Relaxed structures from a DFT study of Na on Si's site in SiO2 (P3221)

They can include metastable forms and reference structures, such as a clean host or a free molecule. Learned potentials proposed many of the starting structures, and made any amorphous part.

A periodic cell (NaO48Si23, net moment 1 μB), relaxed in DD-RSH-CAM:
72
Lattice="-4.9196 -8.521 0 -9.8392 0 0 0 0 -10.8317" pbc="T T T"
Si -6.115 -2.117 -10.821
Si -10.707 -2.122 -10.588
O -11.997 -5.83 -10.289
O -7.089 -6.063 -10.163
O -4.686 -1.919 -10.13
O -9.57 -6.646 -9.831
O -4.59 -6.466 -9.683
O -7.153 -2.643 -9.742
O -2.142 -2.527 -9.722
O -9.52 -1.633 -9.553
Si -10.987 -6.377 -9.191
Si -6.034 -6.247 -9.016
Si -3.548 -2.204 -9.047
O -11.715 -7.801 -8.793
Si -8.312 -2.422 -8.675
O -9.027 -3.8 -8.297
O -6.357 -7.581 -8.177
O -3.362 -0.874 -8.182
Na -13.903 -8.323 -8.059
O -3.909 -3.453 -8.125
O -5.982 -5.023 -8.024
O -10.884 -5.496 -7.88
O -7.774 -1.676 -7.38
Si -7.365 -8.47 -7.278
Si -9.942 -4.414 -7.152
Si -4.965 -4.148 -7.137
O -5.818 -2.997 -6.466
O -8.355 -7.589 -6.407
O -10.83 -3.33 -6.403
O -1.44 -0.797 -6.381
O -4.151 -5.261 -6.255
O -12.972 -7.82 -6.138
O -9.01 -5.12 -6.087
O -11.745 -8.461 -5.77
Si -6.657 -1.697 -5.83
Si -1.43 -2.117 -5.464
Si -13.351 -6.415 -5.323
Si -8.51 -6.416 -5.332
O -2.905 -2.351 -4.929
O -7.781 -2.291 -4.85
O -7.069 -6.185 -4.71
O -5.353 -1.44 -4.691
O -12.02 -5.931 -4.615
O -10.257 -1.871 -4.261
O -4.61 -6.81 -4.234
O -9.55 -6.736 -4.173
Si -4.103 -2.039 -3.9
Si -8.785 -2.083 -3.659
Si -6.039 -6.586 -3.565
Si -10.945 -6.343 -3.507
O -4.435 -3.439 -3.172
O -6.501 -7.904 -2.816
O -8.813 -3.398 -2.763
O -3.451 -1.145 -2.703
O -8.368 -0.87 -2.704
O -11.408 -7.578 -2.625
O -10.803 -5.048 -2.572
O -5.976 -5.406 -2.509
Si -5.088 -4.218 -1.952
Si -12.404 -8.465 -1.765
Si -9.657 -4.287 -1.761
Si -2.427 -0.29 -1.817
O -8.721 -5.405 -1.151
O -5.994 -3.226 -1.116
O -13.375 -7.467 -0.968
O -4.024 -4.88 -0.941
O -1.373 -1.076 -0.871
O -8.21 -7.911 -0.814
O -6.649 -0.783 -0.688
O -10.209 -3.402 -0.56
Si -8.411 -6.518 -0.087
Si -3.595 -6.146 -0.084

A periodic cell (NaO48Si23, charge -1), relaxed in DD-RSH-CAM:
72
Lattice="-4.9196 -8.521 0 -9.8392 0 0 0 0 -10.8317" pbc="T T T"
Si -6.121 -2.114 -10.775
Si -10.754 -2.094 -10.602
O -11.853 -5.79 -10.329
O -6.977 -6.197 -10.199
O -4.717 -1.846 -10.061
O -9.467 -6.629 -9.743
O -4.472 -6.423 -9.681
O -7.207 -2.597 -9.722
O -2.186 -2.522 -9.744
O -9.572 -1.604 -9.566
Si -10.984 -6.58 -9.181
Si -5.927 -6.259 -9.037
Si -3.548 -2.128 -9.021
O -11.613 -7.943 -8.914
Si -8.379 -2.386 -8.666
O -9.107 -3.756 -8.311
Na -13.584 -8.18 -8.21
O -3.259 -0.781 -8.217
O -6.204 -7.553 -8.112
O -5.94 -4.974 -8.117
O -3.911 -3.334 -8.047
O -10.911 -5.555 -7.907
Si -7.249 -8.445 -7.264
O -7.834 -1.683 -7.337
Si -10.007 -4.465 -7.202
Si -4.989 -4.109 -7.152
O -5.907 -3.023 -6.464
O -8.209 -7.571 -6.358
O -10.887 -3.409 -6.382
O -1.411 -0.86 -6.364
O -4.184 -5.235 -6.276
O -9 -5.12 -6.157
O -13.005 -7.782 -6.137
Si -6.76 -1.704 -5.859
O -11.852 -8.478 -5.68
Si -1.47 -2.183 -5.459
Si -13.4 -6.389 -5.333
Si -8.514 -6.38 -5.346
O -2.959 -2.376 -4.932
O -7.84 -2.325 -4.843
O -5.409 -1.46 -4.711
O -7.153 -6.054 -4.595
O -12.103 -5.89 -4.565
O -4.689 -6.789 -4.281
O -9.622 -6.75 -4.269
O -10.32 -1.964 -4.225
Si -4.166 -2.044 -3.909
Si -8.829 -2.109 -3.646
Si -6.078 -6.559 -3.538
Si -10.976 -6.358 -3.528
O -4.499 -3.43 -3.142
O -6.538 -7.921 -2.867
O -11.435 -7.614 -2.683
O -8.796 -3.413 -2.736
O -3.499 -1.14 -2.726
O -8.437 -0.861 -2.725
O -10.747 -5.104 -2.557
O -5.934 -5.451 -2.42
Si -5.038 -4.253 -1.888
Si -12.41 -8.497 -1.794
Si -2.484 -0.268 -1.844
Si -9.65 -4.29 -1.728
O -8.677 -5.318 -1.036
O -3.894 -4.915 -0.984
O -5.912 -3.327 -0.953
O -8.277 -7.849 -0.9
O -13.316 -7.493 -0.945
O -1.448 -1.031 -0.862
O -6.621 -0.888 -0.825
O -10.264 -3.345 -0.612
Si -13.28 -6.151 -0.074
Si -8.387 -6.511 -0.043

A periodic cell (NaO48Si23, charge -2, net moment 1 μB), relaxed in DD-RSH-CAM:
72
Lattice="-4.9196 -8.521 0 -9.8392 0 0 0 0 -10.8317" pbc="T T T"
Si -8.414 -6.26 -10.819
Si -13.373 -6.244 -10.805
Si -6.194 -1.992 -10.718
O -11.911 -5.993 -10.253
O -9.589 -1.994 -10.201
O -7.007 -5.966 -10.123
O -4.751 -1.719 -10.1
O -2.297 -2.509 -9.855
O -9.453 -6.706 -9.74
O -4.566 -6.58 -9.64
O -7.216 -2.543 -9.643
Si -10.955 -6.749 -9.148
Si -3.633 -2.152 -9.069
O -11.403 -8.18 -8.875
Si -5.972 -6.335 -8.941
Si -8.687 -2.514 -8.947
O -9.176 -4.04 -8.641
O -6.472 -7.68 -8.259
O -4.054 -3.448 -8.255
O -3.375 -0.964 -8.057
O -10.912 -5.736 -7.868
O -5.944 -5.133 -7.888
O -8.894 -1.747 -7.646
Na -12.868 -8.463 -7.427
Si -9.989 -4.546 -7.361
Si -2.419 -0.002 -7.239
Si -5.034 -4.049 -7.149
O -4.052 -6.884 -6.661
O -10.89 -3.451 -6.596
O -5.991 -2.871 -6.613
O -8.252 -7.562 -6.369
O -8.974 -5.077 -6.23
O -1.56 -0.88 -6.242
O -4.234 -4.5 -5.845
O -6.551 -0.436 -5.704
Si -10.93 -2.235 -5.571
Si -8.542 -6.349 -5.396
Si -3.78 -6.021 -5.444
Si -6.032 -1.943 -5.333
O -12.13 -5.975 -4.789
O -9.565 -1.955 -4.8
O -4.586 -1.776 -4.712
O -7.229 -5.978 -4.572
O -9.691 -6.802 -4.389
O -2.158 -2.592 -4.4
O -7.081 -2.424 -4.24
O -4.664 -6.435 -4.149
Si -11.096 -6.477 -3.704
Si -3.514 -2.26 -3.638
Si -8.546 -2.231 -3.63
Si -6.094 -6.355 -3.516
O -11.588 -7.774 -2.911
O -6.442 -7.77 -2.874
O -8.956 -3.567 -2.886
O -4.11 -3.506 -2.847
O -10.828 -5.347 -2.609
O -3.317 -1.072 -2.585
O -8.519 -1.016 -2.598
O -6.045 -5.232 -2.386
Si -12.499 -8.501 -1.817
Si -7.356 -8.516 -1.811
Si -9.914 -4.304 -1.845
Si -5.027 -4.194 -1.728
O -10.907 -3.247 -1.191
O -13.393 -7.434 -1.051
O -8.254 -7.437 -1.073
O -5.936 -3.147 -0.978
O -8.958 -4.986 -0.779
O -6.679 -0.758 -0.774
O -4.044 -4.925 -0.716
O -1.529 -0.736 -0.742
Si -10.99 -2.125 -0.056

A periodic cell (NaO48Si23, charge -3), relaxed in DD-RSH-CAM:
72
Lattice="-4.9196 -8.521 0 -9.8392 0 0 0 0 -10.8317" pbc="T T T"
Si -13.391 -6.257 -10.805
Si -8.447 -6.275 -10.798
Si -6.204 -2.018 -10.719
O -11.93 -5.977 -10.265
O -9.623 -1.988 -10.191
O -7.061 -5.95 -10.071
O -4.778 -1.716 -10.074
O -2.335 -2.538 -9.879
O -9.493 -6.753 -9.74
O -7.249 -2.562 -9.665
O -4.611 -6.502 -9.649
Si -11.007 -6.766 -9.159
Si -3.646 -2.151 -9.055
O -11.513 -8.182 -8.941
Si -5.991 -6.28 -8.9
Si -8.707 -2.494 -8.943
O -9.203 -4.025 -8.641
O -6.454 -7.639 -8.222
O -4.079 -3.418 -8.21
O -3.32 -0.946 -8.087
O -10.93 -5.748 -7.885
O -5.984 -5.065 -7.863
O -8.909 -1.709 -7.662
Si -10.008 -4.561 -7.369
Na -7.781 -0.006 -7.22
Si -2.383 -0.006 -7.223
Si -5.093 -3.969 -7.092
O -4.011 -6.84 -6.774
O -10.893 -3.467 -6.591
O -6.011 -2.782 -6.57
O -8.227 -7.588 -6.346
O -8.984 -5.114 -6.261
O -1.521 -0.893 -6.238
O -4.276 -4.504 -5.828
Si -10.897 -2.251 -5.557
Si -3.79 -6.033 -5.509
O -6.577 -0.346 -5.509
Si -8.556 -6.369 -5.396
Si -6.077 -1.764 -5.295
O -12.164 -5.964 -4.802
O -9.518 -2.031 -4.805
O -4.561 -1.787 -4.721
O -7.249 -5.976 -4.569
O -9.692 -6.79 -4.375
O -2.127 -2.58 -4.383
O -4.695 -6.514 -4.244
O -6.999 -2.549 -4.184
Si -11.121 -6.489 -3.737
Si -3.514 -2.253 -3.659
Si -6.091 -6.374 -3.553
Si -8.46 -2.263 -3.645
O -6.448 -7.775 -2.88
O -11.588 -7.7 -2.817
O -8.918 -3.556 -2.833
O -4.082 -3.504 -2.847
O -10.839 -5.302 -2.683
O -3.312 -1.083 -2.573
O -8.497 -1.012 -2.638
O -6.002 -5.256 -2.42
Si -9.926 -4.305 -1.864
Si -12.508 -8.514 -1.813
Si -7.358 -8.519 -1.813
Si -5.004 -4.205 -1.755
O -10.917 -3.25 -1.195
O -8.242 -7.436 -1.062
O -13.426 -7.497 -0.994
O -5.912 -3.192 -0.952
O -9.019 -5.022 -0.77
O -4.011 -4.956 -0.772
O -6.676 -0.804 -0.8
O -1.539 -0.737 -0.734
Si -11.014 -2.136 -0.059

A periodic cell (NaO48Si23, charge -2, net moment 1 μB), relaxed in DD-RSH-CAM:
72
Lattice="-4.9196 -8.521 0 -9.8392 0 0 0 0 -10.8317" pbc="T T T"
Si -13.388 -6.248 -10.799
Si -8.444 -6.24 -10.82
Si -6.217 -2.024 -10.718
O -11.92 -5.937 -10.292
O -9.608 -2.008 -10.242
O -7.028 -5.956 -10.125
O -4.779 -1.702 -10.108
O -2.326 -2.526 -9.885
O -9.465 -6.686 -9.723
O -4.563 -6.512 -9.592
O -7.236 -2.554 -9.625
Si -10.989 -6.711 -9.188
Si -3.649 -2.136 -9.09
O -11.491 -8.129 -8.985
Si -8.727 -2.479 -8.962
Si -6.001 -6.302 -8.945
O -9.206 -4.002 -8.612
O -4.112 -3.409 -8.26
O -6.444 -7.644 -8.221
O -3.335 -0.949 -8.096
O -10.98 -5.711 -7.89
O -5.957 -5.127 -7.855
O -8.968 -1.644 -7.715
Si -10.034 -4.54 -7.359
Na -7.59 -0.169 -7.295
Si -2.405 -0.006 -7.234
Si -5.096 -3.977 -7.147
O -13.773 -7.028 -6.617
O -10.915 -3.443 -6.581
O -5.995 -2.849 -6.509
O -8.254 -7.574 -6.377
O -9.029 -5.111 -6.243
O -1.54 -0.867 -6.222
O -4.17 -4.618 -5.987
Si -10.903 -2.226 -5.546
O -6.56 -0.38 -5.503
Si -8.562 -6.368 -5.407
Si -3.723 -6.002 -5.358
Si -6.061 -1.794 -5.25
O -9.506 -1.997 -4.829
O -12.11 -5.974 -4.745
O -4.543 -1.819 -4.704
O -7.225 -5.976 -4.619
O -2.114 -2.572 -4.358
O -9.654 -6.808 -4.342
O -4.711 -6.544 -4.249
O -7.002 -2.551 -4.151
Si -11.057 -6.517 -3.664
Si -8.475 -2.251 -3.646
Si -3.499 -2.261 -3.623
Si -6.129 -6.383 -3.548
O -6.483 -7.784 -2.896
O -8.949 -3.552 -2.861
O -11.582 -7.733 -2.801
O -4.076 -3.537 -2.85
O -10.823 -5.33 -2.624
O -8.525 -0.998 -2.643
O -3.33 -1.097 -2.533
O -6.003 -5.261 -2.438
Si -9.929 -4.277 -1.851
Si -7.384 -8.509 -1.8
Si -7.612 -0.001 -1.797
Si -5.021 -4.204 -1.748
O -10.944 -3.22 -1.226
O -8.272 -7.404 -1.084
O -13.436 -7.478 -0.996
O -5.942 -3.193 -0.961
O -8.999 -4.961 -0.757
O -6.719 -0.814 -0.78
O -4.058 -4.953 -0.74
O -1.551 -0.698 -0.714
Si -11.019 -2.116 -0.078

A periodic cell (NaO48Si23, charge +1), relaxed in r2SCAN:
72
Lattice="-4.9196 -8.521 0 -9.8392 0 0 0 0 -10.8317" pbc="T T T"
Si -10.567 -2.085 -10.457
O -4.466 -1.857 -10.262
O -7.361 -5.948 -10.244
O -12.12 -5.956 -10.146
O -4.803 -6.532 -9.772
O -9.744 -6.941 -9.724
O -6.912 -2.549 -9.743
O -1.973 -2.4 -9.483
O -9.314 -1.534 -9.446
Si -6.269 -6.257 -9.142
Si -11.095 -6.426 -9.008
Si -3.5 -2.201 -9.013
Si -8.055 -2.387 -8.648
O -6.635 -7.606 -8.312
O -8.804 -3.763 -8.304
O -3.986 -3.54 -8.257
O -11.915 -7.673 -8.203
O -6.141 -5.038 -8.124
Na -14.239 -8.259 -7.953
O -10.83 -5.32 -7.891
O -3.535 -0.986 -7.946
Si -4.936 -4.386 -7.277
O -7.321 -1.824 -7.254
Si -7.535 -8.414 -7.216
Si -9.841 -4.269 -7.178
O -11.607 -7.725 -6.785
O -4.061 -5.559 -6.591
O -10.702 -3.061 -6.566
O -8.539 -7.485 -6.376
O -1.437 -0.551 -6.294
O -12.854 -7.896 -6.105
O -5.672 -3.543 -6.146
O -8.981 -4.931 -6.002
Si -6.518 -2.219 -5.798
Si -1.369 -1.979 -5.488
Si -13.321 -6.433 -5.38
Si -8.544 -6.291 -5.278
O -2.867 -2.326 -5.025
O -7.723 -2.461 -4.779
O -5.352 -1.452 -4.847
O -7.044 -6.188 -4.723
O -12.028 -5.775 -4.721
O -4.581 -6.876 -4.301
O -10.203 -1.859 -4.239
O -9.583 -6.551 -4.08
Si -4.073 -2.078 -3.973
Si -6.02 -6.642 -3.569
Si -8.75 -2.17 -3.585
Si -11.03 -6.14 -3.491
O -4.424 -3.527 -3.315
O -6.476 -7.983 -2.82
O -11.511 -7.439 -2.692
O -3.467 -1.207 -2.719
O -8.273 -0.932 -2.683
O -11.043 -4.803 -2.564
O -8.81 -3.478 -2.648
O -5.949 -5.469 -2.472
Si -5.053 -4.223 -1.998
Si -12.389 -8.413 -1.772
Si -2.397 -0.382 -1.792
Si -9.778 -4.308 -1.669
O -9.122 -5.695 -1.211
O -5.939 -3.118 -1.242
O -13.47 -7.496 -0.992
O -3.987 -4.836 -0.924
O -1.285 -1.151 -0.849
O -8.209 -8.07 -0.736
O -6.507 -0.627 -0.69
O -10.098 -3.454 -0.339
Si -8.64 -6.686 -0.064
Si -3.688 -6.177 -0.075
Si -5.941 -2.012 -0.077

A periodic cell (NaO48Si23, charge +1), relaxed in r2SCAN:
72
Lattice="-4.9196 -8.521 0 -9.8392 0 0 0 0 -10.8317" pbc="T T T"
Si -10.559 -2.042 -10.459
O -4.427 -1.895 -10.319
O -7.316 -6.018 -10.244
O -12.103 -5.924 -10.158
O -4.765 -6.566 -9.771
O -9.737 -6.935 -9.729
O -6.858 -2.544 -9.674
O -1.945 -2.37 -9.461
O -9.283 -1.513 -9.468
Si -6.229 -6.308 -9.133
Si -11.086 -6.41 -9.015
Si -3.492 -2.2 -9.033
Si -8.052 -2.365 -8.639
O -6.602 -7.657 -8.305
O -8.788 -3.746 -8.288
O -3.983 -3.539 -8.28
O -11.925 -7.648 -8.22
O -6.109 -5.093 -8.107
O -3.577 -0.97 -7.978
Na -14.213 -8.295 -7.919
O -10.81 -5.305 -7.901
Si -4.929 -4.37 -7.283
Si -7.563 -8.418 -7.225
Si -9.837 -4.253 -7.173
O -7.37 -1.76 -7.244
O -11.597 -7.712 -6.777
O -10.709 -3.048 -6.57
O -4.026 -5.49 -6.542
O -8.56 -7.446 -6.421
O -5.702 -3.493 -6.203
O -1.52 -0.563 -6.248
O -12.862 -7.869 -6.09
O -8.995 -4.907 -5.979
Si -6.53 -2.171 -5.813
Si -1.403 -1.998 -5.476
Si -13.31 -6.404 -5.353
Si -8.534 -6.277 -5.291
O -2.885 -2.418 -5.012
O -5.34 -1.44 -4.861
O -7.02 -6.187 -4.763
O -7.727 -2.424 -4.787
O -11.996 -5.8 -4.688
O -4.572 -6.857 -4.279
O -10.224 -1.851 -4.237
O -9.534 -6.545 -4.058
Si -4.09 -2.108 -3.973
Si -6.032 -6.651 -3.579
Si -8.766 -2.166 -3.598
Si -10.995 -6.182 -3.467
O -4.521 -3.535 -3.317
O -6.515 -8.001 -2.866
O -11.446 -7.515 -2.702
O -8.835 -3.504 -2.707
O -3.452 -1.267 -2.717
O -8.291 -0.953 -2.66
O -5.987 -5.504 -2.455
O -11.05 -4.861 -2.517
Si -5.107 -4.244 -1.985
Si -12.372 -8.437 -1.771
Si -2.421 -0.38 -1.807
Si -9.779 -4.295 -1.673
O -9.078 -5.636 -1.171
O -6.003 -3.16 -1.209
O -13.429 -7.473 -1.025
O -4.013 -4.838 -0.925
O -8.279 -8.056 -0.805
O -1.302 -1.085 -0.821
O -6.516 -0.655 -0.671
O -10.098 -3.39 -0.381
Si -8.631 -6.683 -0.066
Si -3.669 -6.173 -0.083
Si -5.937 -2.035 -0.061

A periodic cell (NaO48Si23, charge +2, atomic moments summing to 0.8 μB), relaxed in r2SCAN:
72
Lattice="-4.9196 -8.521 0 -9.8392 0 0 0 0 -10.8317" pbc="T T T"
Si -8.595 -6.162 -10.76
O -9.74 -2.033 -10.411
O -12.111 -5.763 -10.168
O -4.872 -1.732 -10.052
O -7.243 -5.784 -10.008
O -4.754 -6.628 -9.945
Si -8.798 -3.214 -9.88
O -7.281 -2.769 -9.914
O -9.724 -6.779 -9.815
O -2.364 -2.464 -9.693
Si -11.169 -6.513 -9.106
Si -6.098 -6.494 -9.096
Si -3.787 -2.25 -8.981
O -11.745 -7.972 -8.624
O -6.677 -7.934 -8.648
O -9.207 -3.854 -8.494
O -4.258 -3.625 -8.31
O -10.938 -5.648 -7.752
O -5.897 -5.611 -7.768
O -3.611 -1.107 -7.825
Si -2.484 -0.023 -7.351
Si -10.035 -4.409 -7.214
Si -4.941 -4.484 -7.136
Na -10.333 -8.417 -6.901
O -8.313 -7.441 -6.561
O -10.963 -3.264 -6.584
O -7.126 -1.339 -6.453
O -1.377 -0.659 -6.381
O -3.775 -5.197 -6.277
O -12.427 -7.622 -6.166
O -5.842 -3.536 -6.198
O -8.975 -4.932 -6.115
O -8.067 -0.39 -5.889
Si -1.196 -2.029 -5.54
Si -8.387 -6.266 -5.428
Si -13.123 -6.326 -5.266
Si -6.278 -2.279 -5.328
O -6.919 -6.025 -4.842
O -4.963 -1.457 -4.846
O -9.697 -1.959 -4.668
O -2.446 -2.185 -4.552
O -11.851 -5.79 -4.437
O -4.471 -6.861 -4.33
O -9.411 -6.766 -4.263
O -7.213 -2.617 -4.092
Si -3.814 -1.937 -3.769
Si -5.915 -6.505 -3.67
Si -10.798 -6.556 -3.46
Si -8.658 -2.24 -3.489
O -4.225 -3.367 -3.15
O -11.408 -7.965 -2.971
O -6.485 -7.834 -2.965
O -9.103 -3.569 -2.689
O -5.848 -5.326 -2.579
O -3.68 -0.816 -2.611
O -8.564 -0.989 -2.485
O -10.627 -5.629 -2.132
Si -5.045 -4.079 -1.958
Si -7.563 -8.337 -1.884
Si -12.474 -8.434 -1.829
Si -10.131 -4.196 -1.662
O -13.286 -7.145 -1.312
O -6.03 -2.977 -1.316
O -8.348 -7.055 -1.233
O -11.299 -3.191 -1.234
O -4.089 -4.64 -0.781
O -1.877 -0.599 -0.693
O -6.777 -0.578 -0.574
O -9.151 -4.524 -0.255
Si -3.651 -6.053 -0.141
Si -6.222 -1.998 -0.051
Si -1.446 -2.017 -0.094
